Relaxed structures: Cs2S3

Films of Cs2S3 with (100) faces were cut to different thicknesses. Each has the bulk's composition, and bare surfaces. The in-plane lattice was held at the bulk's, and all atoms relaxed.

Cs2S3 (Cmc21), relaxed in PBE (Quantum ESPRESSO):
{"group": "Cmc2_1", "cell": {"a": 7.827, "b": 11.165, "c": 8.41}, "sites": [["Cs", "4a", 0, 0.1052, 0.4685], ["Cs", "4a", 0, 0.4223, 0.6963], ["S", "4a", 0, 0.2002, 0.9885], ["S", "8b", 0.2181, 0.1597, 0.8531]]}

The (100) surface of Cs2S3 (Cmc21), 3.9 Å film, relaxed in PBE (Quantum ESPRESSO):
10
Lattice="8.4118 0 0 0 11.167 0 0 0 16.4146" pbc="T T F"
S 7.121 3.228 6.513
S 2.915 7.939 6.513
Cs 4.967 1.151 8.207
S 7.967 2.353 8.207
Cs 1.084 5.3 8.207
Cs 5.289 5.867 8.207
S 3.761 8.814 8.207
Cs 0.761 10.016 8.207
S 7.121 3.228 9.901
S 2.915 7.939 9.901

The (100) surface of Cs2S3 (Cmc21), 7.8 Å film, relaxed in PBE (Quantum ESPRESSO):
20
Lattice="8.4118 0 0 0 11.167 0 0 0 20.3285" pbc="T T F"
S 7.137 3.462 6.716
S 2.931 7.705 6.716
Cs 3.946 4.618 7.888
Cs 8.152 6.549 7.888
S 8.318 3.171 8.401
S 4.112 7.996 8.401
Cs 5.877 0.82 8.49
Cs 1.671 10.347 8.49
S 7.188 3.711 10.112
S 2.982 7.456 10.112
S 2.982 1.872 10.217
S 7.188 9.295 10.217
Cs 1.671 4.764 11.839
Cs 5.877 6.403 11.839
S 4.112 2.412 11.927
S 8.318 8.755 11.927
Cs 8.152 0.965 12.441
Cs 3.946 10.202 12.441
S 2.931 2.122 13.613
S 7.137 9.045 13.613

The (100) surface of Cs2S3 (Cmc21), 11.7 Å film, relaxed in PBE (Quantum ESPRESSO):
30
Lattice="8.4118 0 0 0 11.167 0 0 0 24.2424" pbc="T T F"
S 7.083 3.398 6.643
S 2.877 7.769 6.643
Cs 3.902 4.639 7.884
Cs 8.107 6.528 7.884
S 8.281 3.171 8.327
S 4.075 7.996 8.327
Cs 5.857 0.849 8.512
Cs 1.651 10.318 8.512
S 7.196 3.832 10.014
S 2.99 7.335 10.014
S 3.02 1.847 10.414
S 7.226 9.32 10.414
Cs 8.229 1.206 12.121
S 4.179 2.277 12.121
Cs 1.691 4.796 12.121
Cs 5.897 6.371 12.121
S 8.385 8.89 12.121
Cs 4.023 9.961 12.121
S 3.02 1.847 13.828
S 7.226 9.32 13.828
S 7.196 3.832 14.229
S 2.99 7.335 14.229
Cs 5.857 0.849 15.73
Cs 1.651 10.318 15.73
S 8.281 3.171 15.916
S 4.075 7.996 15.916
Cs 3.902 4.639 16.358
Cs 8.107 6.528 16.358
S 7.083 3.398 17.599
S 2.877 7.769 17.599

The (100) surface of Cs2S3 (Cmc21), 15.7 Å film, relaxed in PBE (Quantum ESPRESSO):
40
Lattice="8.4118 0 0 0 11.167 0 0 0 28.1563" pbc="T T F"
S 7.089 3.397 6.668
S 2.883 7.77 6.668
Cs 3.901 4.639 7.873
Cs 8.107 6.528 7.873
S 8.27 3.177 8.364
S 4.064 7.99 8.364
Cs 5.826 0.856 8.527
Cs 1.62 10.311 8.527
S 7.172 3.857 10.039
S 2.966 7.31 10.039
S 2.963 1.885 10.341
S 7.169 9.281 10.341
S 4.159 2.26 12.036
S 8.365 8.907 12.036
Cs 1.692 4.761 12.085
Cs 5.898 6.406 12.085
Cs 8.193 1.199 12.157
Cs 3.987 9.968 12.157
S 3.047 1.781 13.751
S 7.253 9.386 13.751
S 7.253 3.802 14.405
S 3.047 7.365 14.405
Cs 3.987 4.385 15.999
Cs 8.193 6.782 15.999
Cs 5.898 0.822 16.071
S 8.365 3.323 16.121
S 4.159 7.844 16.121
Cs 1.692 10.345 16.071
S 7.169 3.698 17.816
S 2.963 7.469 17.816
S 2.966 1.727 18.118
S 7.172 9.44 18.118
Cs 1.62 4.728 19.63
Cs 5.826 6.439 19.63
S 4.064 2.407 19.792
S 8.27 8.76 19.792
Cs 8.107 0.945 20.283
Cs 3.901 10.222 20.283
S 2.883 2.187 21.488
S 7.089 8.98 21.488
